Relaxed structures: WN

Hydrostatic pressure was applied to WN. The atoms and the lattice relaxed at each pressure.

WN (P-6m2), at 4 GPa, relaxed in PBE:
{"group": "P-6m2", "cell": {"a": 2.856, "c": 2.897}, "sites": [["N", "1e", "2/3", "1/3", 0], ["W", "1b", 0, 0, 0.5]]}

WN (P-6m2), at 8 GPa, relaxed in PBE:
{"group": "P-6m2", "cell": {"a": 2.845, "c": 2.889}, "sites": [["N", "1e", "2/3", "1/3", 0], ["W", "1b", 0, 0, 0.5]]}

WN (P-6m2), at 16 GPa, relaxed in PBE:
{"group": "P-6m2", "cell": {"a": 2.826, "c": 2.874}, "sites": [["N", "1e", "2/3", "1/3", 0], ["W", "1b", 0, 0, 0.5]]}
